Relaxed structures: BaGaP2O8

In BaGaP2O8, one P atom in 8 was replaced by C, S or Se. All runs used one cell of 48 atoms, in which the atoms and the lattice relaxed.

C substituting for P in BaGaP2O8 (C2/m), 1 in 8, relaxed in r2SCAN:
48
Lattice="-0.536 5.1295 7.755 -0.536 -5.1295 7.755 8.0681 5.1295 -0.0533" pbc="T T T"
O -0.027 -1.3 2.431
O -0.027 1.3 2.431
O 4.036 1.254 2.437
O 3.974 3.875 2.444
O 5.901 5.129 3.413
O 1.854 2.467 3.498
Ga 7.785 5.129 3.809
Ga 3.743 2.555 3.858
O 1.79 0 4.223
O 5.597 2.532 4.326
O 7.562 3.819 5.217
O 7.562 6.44 5.217
C 2.634 0 5.315
O 3.435 1.123 5.273
O 3.497 3.86 5.298
P 6.669 2.567 5.405
P 2.614 5.129 5.426
P 6.669 7.692 5.405
O 2.025 0 6.519
O 6.147 2.599 6.84
O 2.045 5.129 6.84
O 6.147 7.66 6.84
Ba 7.518 0 7.689
Ba 3.543 2.58 7.747
Ba 7.518 5.129 7.691
Ba 3.543 7.679 7.747
O 4.873 0 8.624
O 4.939 5.129 8.625
O 0.955 -2.563 8.678
O 0.955 2.563 8.678
P 0.342 -2.583 10.072
P 4.332 0 10.053
P 0.342 2.583 10.072
P 4.39 5.129 10.051
O -0.527 -1.318 10.212
O -0.527 1.318 10.212
O 3.438 1.255 10.199
O 3.5 3.876 10.192
O 5.414 5.129 11.171
O 1.318 2.662 11.253
Ga -0.787 0 11.645
Ga 3.207 2.574 11.613
O 1.088 0 12.025
O 5.061 2.598 12.081
O 7.025 3.812 13.015
O 2.899 4.007 13.028
O 7.025 6.447 13.015
O 2.961 1.27 13.053

C substituting for P in BaGaP2O8 (C2/m), 1 in 8, relaxed in PBEsol:
48
Lattice="-0.5202 5.1232 7.7231 -0.5202 -5.1232 7.7231 8.0703 5.1232 -0.0365" pbc="T T T"
O -0.011 -1.292 2.399
O -0.011 1.292 2.399
O 4.037 1.26 2.414
O 3.987 3.862 2.427
O 5.918 5.123 3.415
O 1.857 2.479 3.494
Ga 7.81 5.123 3.811
Ga 3.749 2.547 3.856
O 1.792 0 4.222
O 5.611 2.525 4.313
O 7.574 3.821 5.234
O 7.574 6.426 5.234
C 2.634 0 5.312
O 3.442 1.122 5.28
O 3.51 3.847 5.308
P 6.675 2.562 5.412
P 2.618 5.123 5.426
P 6.675 7.684 5.412
O 2.009 0 6.511
O 2.039 5.123 6.843
O 6.147 2.592 6.852
O 6.147 7.654 6.852
Ba 7.532 0 7.672
Ba 3.563 2.577 7.727
Ba 7.525 5.123 7.673
Ba 3.563 7.67 7.727
O 0.993 -2.549 8.617
O 4.909 0 8.573
O 0.993 2.549 8.617
O 4.968 5.123 8.572
P 0.374 -2.573 10.016
P 4.368 0 10.01
P 0.374 2.573 10.016
P 4.415 5.123 10.003
O -0.512 -1.308 10.146
O -0.512 1.308 10.146
O 3.517 3.863 10.137
O 3.467 1.261 10.15
O 5.43 5.123 11.144
O 1.337 2.644 11.217
Ga -0.764 0 11.593
Ga 3.228 2.576 11.579
O 1.121 0 11.97
O 5.091 2.598 12.036
O 2.99 1.276 13.031
O 7.055 3.817 12.996
O 2.922 4.001 13.004
O 7.055 6.43 12.996

S substituting for P in BaGaP2O8 (C2/m), 1 in 8, relaxed in r2SCAN:
48
Lattice="-0.5524 5.1675 7.753 -0.5524 -5.1675 7.753 8.1139 5.1675 -0.068" pbc="T T T"
O 4.032 1.254 2.437
O 4.049 3.914 2.362
O 0.023 -1.317 2.472
O 0.023 1.317 2.472
O 5.948 5.167 3.365
O 1.92 2.599 3.452
Ga 3.79 2.631 3.803
Ga 7.796 5.167 3.805
O 1.651 0 4.32
O 5.639 2.57 4.259
O 7.572 3.845 5.22
O 7.572 6.49 5.22
O 3.493 1.208 5.295
O 3.523 3.908 5.254
S 2.626 0 5.407
P 6.673 2.593 5.376
P 2.635 5.167 5.405
P 6.673 7.742 5.376
O 2.036 0 6.756
O 6.116 2.618 6.798
O 2.094 5.167 6.833
O 6.116 7.717 6.798
Ba 3.517 2.655 7.726
Ba 7.493 5.167 7.696
Ba 3.517 7.68 7.726
Ba -0.531 5.167 7.761
O 4.964 0 8.563
O 4.927 5.167 8.624
O 0.899 -2.576 8.658
O 0.899 2.576 8.658
P 4.392 0 9.976
P 4.374 5.167 10.05
P 0.344 -2.579 10.079
O 3.496 1.254 10.115
P 0.344 2.579 10.079
O -0.567 -1.336 10.22
O -0.567 1.336 10.22
O 3.479 3.914 10.19
O 1.368 2.569 11.205
O 5.405 5.167 11.168
Ga 3.238 2.536 11.556
Ga 7.28 5.167 11.577
O 1.041 0 12.048
O 5.087 2.597 12.013
O 2.971 1.26 13.007
O 7.011 3.834 13.001
O 2.94 3.959 13.048
O 7.011 6.501 13.001

Se substituting for P in BaGaP2O8 (C2/m), 1 in 8, relaxed in r2SCAN:
48
Lattice="-0.5513 5.2013 7.7584 -0.5513 -5.2013 7.7584 8.1348 5.2013 -0.0656" pbc="T T T"
O 4.056 3.943 2.355
O -0.003 -1.343 2.462
O -0.003 1.343 2.462
O 4.049 1.257 2.477
O 1.927 2.61 3.447
O 5.947 5.201 3.364
Ga 3.811 2.673 3.808
Ga 7.791 5.201 3.787
O 1.619 0 4.153
O 5.676 2.635 4.241
O 7.615 3.872 5.213
O 7.615 6.531 5.213
O 3.597 1.334 5.344
O 3.527 3.95 5.252
Se 2.626 0 5.428
P 6.701 2.627 5.368
P 2.632 5.201 5.406
P 6.701 7.775 5.368
O 6.138 2.668 6.787
O 2.098 5.201 6.839
O 6.138 7.734 6.787
O 1.976 0 6.928
Ba 7.471 5.201 7.708
Ba 3.538 2.735 7.763
Ba -0.541 5.201 7.754
Ba 3.538 7.667 7.763
O 4.981 0 8.566
O 4.917 5.201 8.648
O 0.903 -2.619 8.664
O 0.903 2.619 8.664
P 4.394 0 9.971
P 0.344 -2.6 10.084
O 3.505 1.258 10.113
P 0.344 2.6 10.084
P 4.387 5.201 10.085
O -0.549 -1.342 10.222
O -0.549 1.342 10.222
O 3.497 3.945 10.236
O 1.376 2.591 11.205
O 5.438 5.201 11.18
Ga 3.26 2.528 11.566
Ga 7.303 5.201 11.585
O 5.125 2.567 12
O 1.031 0 12.066
O 2.976 1.252 13.01
O 7.017 3.851 13.005
O 7.017 6.551 13.005
O 3.046 3.867 13.102

Se substituting for P in BaGaP2O8 (C2/m), 1 in 8, relaxed in PBEsol:
48
Lattice="-0.5302 5.1964 7.7258 -0.5302 -5.1964 7.7258 8.1362 5.1964 -0.0431" pbc="T T T"
O 4.068 3.931 2.332
O 0.005 -1.335 2.434
O 0.005 1.335 2.434
O 4.051 1.262 2.463
O 5.949 5.196 3.38
O 1.929 2.613 3.451
Ga 3.821 2.673 3.803
Ga 7.802 5.196 3.792
O 1.64 0 4.122
O 5.695 2.632 4.232
O 7.634 3.875 5.229
O 7.634 6.518 5.229
O 3.544 3.939 5.259
Se 2.63 0 5.427
O 3.611 1.343 5.354
P 6.709 2.626 5.379
P 2.64 5.196 5.406
P 6.709 7.767 5.379
O 6.14 2.679 6.803
O 2.103 5.196 6.845
O 6.14 7.714 6.803
O 1.965 0 6.93
Ba 3.561 2.752 7.742
Ba -0.509 5.196 7.725
Ba 7.477 5.196 7.692
Ba 3.561 7.641 7.742
O 5.039 0 8.523
O 0.952 -2.626 8.608
O 0.952 2.626 8.608
O 4.947 5.196 8.6
P 4.435 0 9.928
P 0.381 -2.597 10.03
P 0.381 2.597 10.03
P 4.418 5.196 10.046
O 3.538 1.265 10.058
O -0.52 -1.332 10.154
O -0.52 1.332 10.154
O 3.521 3.934 10.189
O 1.399 2.583 11.176
O 5.463 5.196 11.157
Ga 3.291 2.524 11.529
Ga 7.336 5.196 11.557
O 1.07 0 12.012
O 5.165 2.565 11.958
O 3.014 1.257 12.985
O 7.05 3.857 12.995
O 7.05 6.536 12.995
O 3.081 3.853 13.08
